Hexagonal CdAuP from first principles

This crystal was built from CaAuP (P63/mmc) by replacing Ca by Cd.

VASP relaxed the cell in r2SCAN, with PBE PAW potentials (P, Cd, Au), a 450 eV cutoff, Gaussian smearing of 0.1 eV. A copy was also relaxed with PBEsol (VASP) and the machine-learned potential MACE-MPA-0.

Computing times, on virtual CPUs of a shared Intel Xeon server
Method | k-points | One run
r2SCAN (VASP) | 10×10×5 | not given
r2SCAN (GPAW) | 10×10×5 | 2.3 min on 8 CPUs
PBEsol (VASP) | 10×10×5 | not given
SCAN (VASP) | 10×10×5 | not given
TM (VASP) | 10×10×5 | not given
HSE06 (VASP) | 10×10×6 | not given
HSEsol (VASP) | 6×6×3 | not given
MACE-MPA-0 | n/a | under 1 s on 1 CPU
One run is the wall time to compute the 6-atom cell from scratch, at fixed geometry with those k-points, plus any analysis of its bands, orbitals and charges, which differs between methods. HSE06 (VASP) takes its exact exchange from every second k-point along each axis.

A machine-learned potential finds that this structure, once disturbed, distorts and gains at least 152 meV per atom. The formation energy's elemental references include orthorhombic P. The density of states is a broadened average over interpolated bands, and can be 20% or more from the value at the Fermi level itself.

Property | r2SCAN | PBEsol | MACE-MPA-0
Formation energy (eV/atom) | 0.101 | 0.123 | 0.148
Volume per atom (Å³) | 19.86 | 19.29 | 20.54
Density of states at E_F (states/eV per atom) | 0.29 | 0.32 | n/a
Highest phonon at Γ (cm⁻¹) | n/a | 242 | 217

It has no band gap in r2SCAN, and the states at the Fermi level are mainly Cd s, P p and Au d. It has none in HSE06 either. BLYP in the program Quantum ESPRESSO disagrees on the volume per atom, giving 22.63 Å³. Local-orbital BLYP in the program SIESTA disagrees on the volume per atom, giving 22.23 Å³.

At 0 K, PBEsol finds it unstable, with imaginary vibration at the zone centre (down to 87i cm⁻¹). In r2SCAN it is unstable against its elements.

data_CdAuP
_symmetry_space_group_name_H-M 'P63/mmc'
_symmetry_Int_Tables_number 194
_cell_length_a 4.183
_cell_length_b 4.183
_cell_length_c 7.865
_cell_angle_alpha 90
_cell_angle_beta 90
_cell_angle_gamma 120
loop_
_atom_site_label
_atom_site_fract_x
_atom_site_fract_y
_atom_site_fract_z
P1 0.6667 0.3333 0.25
Cd1 0 0 0
Au1 0.3333 0.6667 0.25